Relaxed structures: MgCdZn2O4

In MgCdZn2O4, one Cd atom in 4 (site 1 of 2) was replaced by Ga or In. All runs used one cell of 32 atoms, in which the atoms and the lattice relaxed.

MgCdZn2O4 (Pm), relaxed in LDA (VASP):
{"group": "Pm", "cell": {"a": 5.292, "b": 3.272, "c": 11.489, "beta": 90.48}, "sites": [["Cd", "1b", 0.0009, 0.5, 0.92], ["Cd", "1b", 0.0056, 0.5, 0.42], ["Mg", "1a", 0.5, 0, 0.3293], ["Mg", "1b", 0.4986, 0.5, 0.5878], ["O", "1a", 0.373, 0, 0.1652], ["O", "1a", 0.3739, 0, 0.6658], ["O", "1a", 0.8607, 0, 0.8191], ["O", "1a", 0.8643, 0, 0.3191], ["O", "1b", 0.4136, 0.5, 0.9177], ["O", "1b", 0.4178, 0.5, 0.4185], ["O", "1b", 0.867, 0.5, 0.0956], ["O", "1b", 0.8696, 0.5, 0.5955], ["Zn", "1a", 0.0013, 0, 0.1653], ["Zn", "1a", 0.0033, 0, 0.6662], ["Zn", "1a", 0.4961, 0, 0.8289], ["Zn", "1b", 0.4968, 0.5, 0.0859]]}

Ga substituting for Cd (site 1 of 2) in MgCdZn2O4 (Pm), 1 in 4, relaxed in LDA (VASP):
32
Lattice="-5.2572 -3.2755 -0.0187 5.2572 -3.2755 0.0187 0.0404 -3.2755 11.3666" pbc="T T T"
Cd 0.038 -3.276 0.93
O 2.197 -3.276 0.943
Ga -0.016 -6.551 0.961
O -3.367 -3.276 0.958
O -0.659 -5.084 1.897
Zn -2.645 -4.918 1.908
Zn 2.613 -4.909 1.927
O -0.659 -1.467 1.897
O -3.254 -4.914 3.762
Zn 0.043 -4.936 3.753
O 2.003 -4.913 3.78
Zn 0.043 -1.615 3.753
O -0.673 -3.276 4.464
O -0.655 -6.551 4.574
Mg -2.629 -3.276 4.668
Mg 2.644 -3.276 4.69
Cd 0.038 -3.276 6.534
O -3.024 -6.551 6.6
Cd 0.023 -6.551 6.639
O 2.219 -6.551 6.611
Mg -2.608 -4.908 7.614
Mg 2.649 -4.919 7.633
O -0.679 -8.233 7.783
O -0.679 -4.869 7.783
Zn 0.044 -8.176 9.546
O -3.25 -4.891 9.499
Zn 0.044 -4.927 9.546
O 2.007 -4.936 9.517
O -0.725 -6.551 10.316
Zn -2.667 -6.551 10.389
Zn 2.699 -6.551 10.406
O 4.72 -6.551 10.569

In substituting for Cd (site 1 of 2) in MgCdZn2O4 (Pm), 1 in 4, relaxed in LDA (VASP):
32
Lattice="-5.2915 -3.2846 -0.019 5.2915 -3.2846 0.019 0.0409 -3.2846 11.4829" pbc="T T T"
In -0.067 -6.569 0.943
O -3.239 -3.285 0.946
Cd 0.108 -3.285 0.905
O 2.303 -3.285 0.956
Zn -2.667 -4.908 1.967
O -0.702 -4.944 2.031
Zn 2.625 -4.945 1.986
O -0.702 -1.625 2.031
O -3.291 -4.925 3.827
Zn 0.037 -4.923 3.847
O 2.001 -4.928 3.846
Zn 0.037 -1.646 3.847
O -0.672 -6.569 4.618
O -0.684 -3.285 4.609
Mg -2.646 -3.285 4.738
Mg 2.657 -3.285 4.747
Cd 0.033 -6.569 6.668
O 2.224 -6.569 6.688
Cd 0.048 -3.285 6.652
O 2.238 -3.285 6.682
Mg -2.627 -4.926 7.683
Mg 2.665 -4.927 7.702
O -0.697 -8.223 7.824
O -0.697 -4.916 7.824
Zn 0.043 -8.19 9.584
O -3.281 -4.923 9.573
Zn 0.043 -4.949 9.584
O 2.01 -4.93 9.592
O -0.688 -6.569 10.407
Zn -2.638 -6.569 10.48
Zn 2.666 -6.569 10.476
O 4.663 -6.569 10.467
